Relaxed structures: HfZrSi2O8

One point defect at a time was put into HfZrSi2O8: O vacancy (site 1 of 2); O interstitial. The perfect cell has 36 atoms. Its lattice was held, and the atoms relaxed.

A neutral O interstitial in HfZrSi2O8 (I-4m2), 36-atom cell, relaxed in PBE (Quantum ESPRESSO):
37
Lattice="0 6.6605 0 6.6605 0 0 -3.3302 3.3302 -9.0277" pbc="T T T"
O 1.263 9.771 -8.72
O -1.174 3.314 -8.643
O 1.287 6.837 -8.005
O -1.181 6.642 -7.936
Si 0.071 3.25 -7.6
Hf 3.352 6.668 -7.519
O 3.307 4.553 -7.084
O 3.356 8.768 -7.117
O 0.647 4.679 -6.867
O 0.04 8.787 -6.414
O -0.713 4.481 -6.206
Si 3.293 3.311 -6.005
Zr 0.014 6.673 -6.039
O 2.123 6.697 -5.623
O 4.56 6.733 -5.605
O 4.487 3.231 -4.872
O 2.054 3.303 -4.928
Si 3.337 6.668 -4.524
Hf -0.052 3.274 -4.448
O 0.104 5.394 -4.096
O 0.005 7.848 -4.107
O 3.347 5.418 -3.464
O 3.32 7.858 -3.399
Zr 3.299 3.301 -3.006
Si 0.046 6.62 -3.021
O 1.213 3.244 -2.587
O 5.44 3.32 -2.572
O 5.465 6.619 -1.963
O 1.258 6.662 -1.923
Si 0.008 3.296 -1.484
Hf 3.365 6.625 -1.538
O 3.395 2.067 -1.054
O 3.269 4.521 -1.143
O -0.014 2.082 -0.389
O 0.092 4.531 -0.422
Si 3.368 3.333 -0.016
Zr 0.034 6.631 -0.013
